Crystal record: Na3BiO4 (I-42m)

This crystal was built from Cu3VO4 (I-42m) by replacing Cu by Na, then replacing V by Bi.

The geometry is from PBE (420 eV cutoff) under symmetry constraints. Single-point runs followed with the hybrid HSE06. Values from the machine-learned potential PET-OMat-S and r2SCAN follow a separate relaxation.

Computing times, on virtual CPUs of a shared Intel Xeon (Granite Rapids) server
Method | k-points | One run
PBE | 8×8×8 | 74 s on 1 CPU
r2SCAN | 8×8×8 | 37 s on 1 CPU
HSE06 | 4×4×4 | 3.3 min on 1 CPU
PET-OMat-S | n/a | under 1 s on 1 CPU
One run is the wall time to compute the 8-atom cell from scratch, at fixed geometry with those k-points, plus any analysis of its bands, orbitals and charges, which differs between methods.

Spin-orbit coupling is left out of the properties listed below, though the crystal holds Bi.

Tetragonal, I-42m (No. 121), with a = 5.244 Å, c = 10.265 Å
O 8i (0.222, 0.222, 0.1150)
Bi 2a (0, 0, 0)
Na 4d (0, 1/2, 1/4), 2b (0, 0, 1/2)

Na has 4 O at 2.32 to 2.37 Å; Bi has 4 O at 2.03 Å.

Property | PBE | HSE06 | PET-OMat-S | r2SCAN
Band gap (eV) | 1.55 | 3.03 | n/a | 2.06
Formation energy (eV/atom) | −1.279 | n/a | n/a | −1.388
Volume per atom (Å³) | 17.64 | n/a | 17.77 | 16.84
Bulk modulus (GPa) | 40 | n/a | 40 | 46
Harmonic-mean electron mass (m_e) | 0.520 | n/a | n/a | 0.534
Shear modulus (GPa) | 14 | n/a | 16 | 14
Debye temperature from elasticity (K) | 242 | n/a | 255 | 237
Highest TO phonon at Γ (cm⁻¹) | 596 | n/a | 593 | 632

In PBE the gap is nearly direct; the valence edge is mainly O p.

A sample of this composition has been made, with a cell that fits P2/c (Schwedes et al., 1972).

At 0 K, PBE finds no imaginary vibration at the zone centre.